Relaxed structures: TaB

Biaxial strain was applied to TaB in the (001) plane. Positive strain is tensile. The atoms and the rest of the lattice relaxed, so that the only stress is the imposed one.

TaB (Cmcm), relaxed in r2SCAN (VASP):
{"group": "Cmcm", "cell": {"a": 3.282, "b": 8.693, "c": 3.157}, "sites": [["B", "4c", 0, 0.4402, 0.75], ["Ta", "4c", 0, 0.1455, 0.75]]}

TaB (Cmcm), relaxed in SOGGA (VASP):
{"group": "Cmcm", "cell": {"a": 3.261, "b": 8.637, "c": 3.143}, "sites": [["B", "4c", 0, 0.4397, 0.75], ["Ta", "4c", 0, 0.1456, 0.75]]}

TaB (Cmcm), -0.5% biaxial strain in the (001) plane, relaxed in r2SCAN (VASP):
{"group": "Cmcm", "cell": {"a": 3.265, "b": 8.649, "c": 3.166}, "sites": [["B", "4c", 0, 0.4398, 0.75], ["Ta", "4c", 0, 0.1456, 0.75]]}

TaB (Cmcm), -0.5% biaxial strain in the (001) plane, relaxed in PBEsol (GPAW):
{"group": "Cmcm", "cell": {"a": 3.252, "b": 8.608, "c": 3.155}, "sites": [["B", "4c", 0, 0.4396, 0.75], ["Ta", "4c", 0, 0.1457, 0.75]]}

TaB (Cmcm), -0.5% biaxial strain in the (001) plane, relaxed in SOGGA (VASP):
{"group": "Cmcm", "cell": {"a": 3.244, "b": 8.594, "c": 3.152}, "sites": [["B", "4c", 0, 0.4393, 0.75], ["Ta", "4c", 0, 0.1457, 0.75]]}

TaB (Cmcm), +0.5% biaxial strain in the (001) plane, relaxed in r2SCAN (VASP):
{"group": "Cmcm", "cell": {"a": 3.298, "b": 8.736, "c": 3.148}, "sites": [["B", "4c", 0, 0.4406, 0.75], ["Ta", "4c", 0, 0.1454, 0.75]]}

TaB (Cmcm), +0.5% biaxial strain in the (001) plane, relaxed in PBEsol (GPAW):
{"group": "Cmcm", "cell": {"a": 3.285, "b": 8.695, "c": 3.136}, "sites": [["B", "4c", 0, 0.4404, 0.75], ["Ta", "4c", 0, 0.1456, 0.75]]}

TaB (Cmcm), +0.5% biaxial strain in the (001) plane, relaxed in SOGGA (VASP):
{"group": "Cmcm", "cell": {"a": 3.277, "b": 8.681, "c": 3.135}, "sites": [["B", "4c", 0, 0.4401, 0.75], ["Ta", "4c", 0, 0.1455, 0.75]]}

TaB (Cmcm), +1% biaxial strain in the (001) plane, relaxed in r2SCAN (VASP):
{"group": "Cmcm", "cell": {"a": 3.315, "b": 8.78, "c": 3.139}, "sites": [["B", "4c", 0, 0.4411, 0.75], ["Ta", "4c", 0, 0.1452, 0.75]]}

TaB (Cmcm), +1% biaxial strain in the (001) plane, relaxed in PBEsol (GPAW):
{"group": "Cmcm", "cell": {"a": 3.301, "b": 8.738, "c": 3.127}, "sites": [["B", "4c", 0, 0.4408, 0.75], ["Ta", "4c", 0, 0.1454, 0.75]]}

TaB (Cmcm), +1% biaxial strain in the (001) plane, relaxed in SOGGA (VASP):
{"group": "Cmcm", "cell": {"a": 3.293, "b": 8.724, "c": 3.126}, "sites": [["B", "4c", 0, 0.4405, 0.75], ["Ta", "4c", 0, 0.1454, 0.75]]}

TaB (Cmcm), +1% biaxial strain in the (001) plane, other dimensions held, relaxed in r2SCAN (VASP):
{"group": "Cmcm", "cell": {"a": 3.315, "b": 8.78, "c": 3.157}, "sites": [["B", "4c", 0, 0.4408, 0.75], ["Ta", "4c", 0, 0.1452, 0.75]]}

TaB (Cmcm), +1% biaxial strain in the (001) plane, other dimensions held, relaxed in PBEsol (GPAW):
{"group": "Cmcm", "cell": {"a": 3.301, "b": 8.738, "c": 3.145}, "sites": [["B", "4c", 0, 0.4406, 0.75], ["Ta", "4c", 0, 0.1454, 0.75]]}

TaB (Cmcm), +1% biaxial strain in the (001) plane, other dimensions held, relaxed in SOGGA (VASP):
{"group": "Cmcm", "cell": {"a": 3.293, "b": 8.724, "c": 3.143}, "sites": [["B", "4c", 0, 0.4403, 0.75], ["Ta", "4c", 0, 0.1454, 0.75]]}
